Relaxed structures: MnRhPtAl

Films of MnRhPtAl with (110) faces were cut to different thicknesses. Each has the bulk's composition, and bare surfaces. The in-plane lattice was held at the bulk's, and all atoms relaxed.

MnRhPtAl (F-43m), spin-polarized, relaxed in PBEsol (Quantum ESPRESSO):
{"group": "F-43m", "cell": {"a": 6.039}, "sites": [["Al", "4b", 0, 0, 0.5], ["Mn", "4a", 0, 0, 0], ["Pt", "4d", 0.25, 0.25, 0.75], ["Rh", "4c", 0.25, 0.25, 0.25]]}

The (110) surface of MnRhPtAl (F-43m), 4.3 Å film, spin-polarized, relaxed in PBEsol (Quantum ESPRESSO):
8
Lattice="6.0386 0 0 0 4.27 0 0 0 15.141" pbc="T T F"
Mn 3.02 2.135 6.374
Al 6.036 2.135 6.516
Pt 1.45 0 6.593
Rh 4.59 0 6.626
Rh 1.571 2.135 8.515
Pt 4.47 2.135 8.548
Al 3.017 0 8.625
Mn 0 0 8.767

The (110) surface of MnRhPtAl (F-43m), 4.3 Å film, spin-polarized, relaxed in r2SCAN (VASP):
8
Lattice="6.0864 0 0 0 4.3037 0 0 0 15.141" pbc="T T F"
Mn 3.041 2.152 6.299
Pt 1.434 0 6.592
Rh 4.653 0 6.615
Al 0.001 2.152 6.563
Rh 1.61 2.152 8.526
Pt 4.478 2.152 8.549
Al 3.044 0 8.578
Mn 6.085 0 8.842

The (110) surface of MnRhPtAl (F-43m), 6.4 Å film, spin-polarized, relaxed in PBEsol (Quantum ESPRESSO):
12
Lattice="6.0386 0 0 0 4.27 0 0 0 17.282" pbc="T T F"
Mn 3.027 2.135 6.367
Al 0.006 2.135 6.5
Pt 1.487 0 6.603
Rh 4.552 0 6.622
Al 3.016 0 8.641
Mn 6.021 0 8.641
Rh 1.532 2.135 8.641
Pt 4.5 2.135 8.641
Pt 1.487 0 10.679
Rh 4.552 0 10.66
Al 0.006 2.135 10.782
Mn 3.027 2.135 10.915

The (110) surface of MnRhPtAl (F-43m), 6.4 Å film, spin-polarized, relaxed in r2SCAN (VASP):
12
Lattice="6.0864 0 0 0 4.3037 0 0 0 17.282" pbc="T T F"
Mn 3.048 2.152 6.309
Al 0.008 2.152 6.531
Pt 1.49 0 6.59
Rh 4.597 0 6.6
Al 3.042 0 8.641
Mn 6.07 0 8.641
Rh 1.561 2.152 8.641
Pt 4.516 2.152 8.641
Pt 1.49 0 10.692
Rh 4.597 0 10.682
Al 0.008 2.152 10.751
Mn 3.048 2.152 10.973

The (110) surface of MnRhPtAl (F-43m), 8.6 Å film, spin-polarized, relaxed in PBEsol (Quantum ESPRESSO):
16
Lattice="6.0386 0 0 0 4.27 0 0 0 19.4231" pbc="T T F"
Mn 3.022 2.135 6.375
Al 0.012 2.135 6.464
Pt 1.484 0 6.612
Rh 4.567 0 6.631
Al 3.012 0 8.64
Mn 6.03 0 8.647
Pt 4.516 2.135 8.64
Rh 1.511 2.135 8.668
Pt 1.496 0 10.783
Rh 4.531 0 10.755
Mn 3.011 2.135 10.776
Al 6.032 2.135 10.783
Rh 1.547 2.135 12.792
Pt 4.503 2.135 12.811
Mn 0.003 0 13.048
Al 3.032 0 12.959

The (110) surface of MnRhPtAl (F-43m), 8.6 Å film, spin-polarized, relaxed in r2SCAN (VASP):
16
Lattice="6.0864 0 0 0 4.3037 0 0 0 19.4231" pbc="T T F"
Mn 3.044 2.152 6.309
Al 0.012 2.152 6.475
Pt 1.482 0 6.588
Rh 4.612 0 6.599
Al 3.04 0 8.621
Pt 4.545 2.152 8.629
Mn 6.078 0 8.651
Rh 1.533 2.152 8.651
Pt 1.502 0 10.794
Rh 4.576 0 10.772
Mn 3.035 2.152 10.772
Al 6.083 2.152 10.802
Rh 1.568 2.152 12.824
Pt 4.526 2.152 12.836
Al 3.055 0 12.948
Mn 0.001 0 13.114
